Relaxed structures: AgO

Biaxial strain was applied to AgO in the (100) plane. Positive strain is tensile. The atoms and the rest of the lattice relaxed, so that the only stress is the imposed one.

AgO (I41/a), relaxed in LAK (VASP):
{"group": "I4_1/a", "origin": 2, "cell": {"a": 6.973, "c": 9.394}, "sites": [["Ag", "8c", 0, 0, 0], ["Ag", "8d", 0, 0, 0.5], ["O", "16f", 0.0858, 0.0097, 0.2099]]}

AgO (I41/a), -1.5% biaxial strain in the (100) plane, relaxed in PBEsol (VASP):
{"group": "C2/c", "cell": {"a": 9.562, "b": 9.095, "c": 6.652, "beta": 133.85}, "sites": [["Ag", "4a", 0, 0, 0], ["Ag", "4b", 0, 0.5, 0], ["Ag", "4c", 0.25, 0.25, 0], ["Ag", "4d", 0.25, 0.25, 0.5], ["O", "8f", 0.0792, 0.2853, 0.0729], ["O", "8f", 0.2428, 0.4639, 0.9074]]}

AgO (I41/a), +1.5% biaxial strain in the (100) plane, relaxed in PBEsol (VASP):
{"group": "C2/c", "cell": {"a": 9.507, "b": 9.372, "c": 6.617, "beta": 133.86}, "sites": [["Ag", "4a", 0, 0, 0], ["Ag", "4b", 0, 0.5, 0], ["Ag", "4c", 0.25, 0.25, 0], ["Ag", "4d", 0.25, 0.25, 0.5], ["O", "8f", 0.0813, 0.2083, 0.0761], ["O", "8f", 0.2439, 0.0424, 0.9061]]}

AgO (I41/a), +3% biaxial strain in the (100) plane, relaxed in PBEsol (VASP):
{"group": "C2/c", "cell": {"a": 9.469, "b": 9.51, "c": 6.487, "beta": 132.73}, "sites": [["Ag", "4a", 0, 0, 0], ["Ag", "4b", 0, 0.5, 0], ["Ag", "4c", 0.25, 0.25, 0], ["Ag", "4d", 0.25, 0.25, 0.5], ["O", "8f", 0.0797, 0.2056, 0.0756], ["O", "8f", 0.2439, 0.0458, 0.9011]]}

AgO (I41/a), +3% biaxial strain in the (100) plane, relaxed in LAK (VASP):
{"group": "C2/c", "cell": {"a": 9.781, "b": 9.679, "c": 6.716, "beta": 132.77}, "sites": [["Ag", "4a", 0, 0, 0], ["Ag", "4b", 0, 0.5, 0], ["Ag", "4c", 0.25, 0.25, 0], ["Ag", "4d", 0.25, 0.25, 0.5], ["O", "8f", 0.0832, 0.2045, 0.076], ["O", "8f", 0.2408, 0.0472, 0.8945]]}

AgO (I41/a), +3% biaxial strain in the (100) plane, other dimensions held, relaxed in PBEsol (VASP):
{"group": "C2/c", "cell": {"a": 9.695, "b": 9.51, "c": 6.754, "beta": 134.15}, "sites": [["Ag", "4a", 0, 0, 0], ["Ag", "4b", 0, 0.5, 0], ["Ag", "4c", 0.25, 0.25, 0], ["Ag", "4d", 0.25, 0.25, 0.5], ["O", "8f", 0.0921, 0.2028, 0.0859], ["O", "8f", 0.244, 0.0477, 0.8962]]}
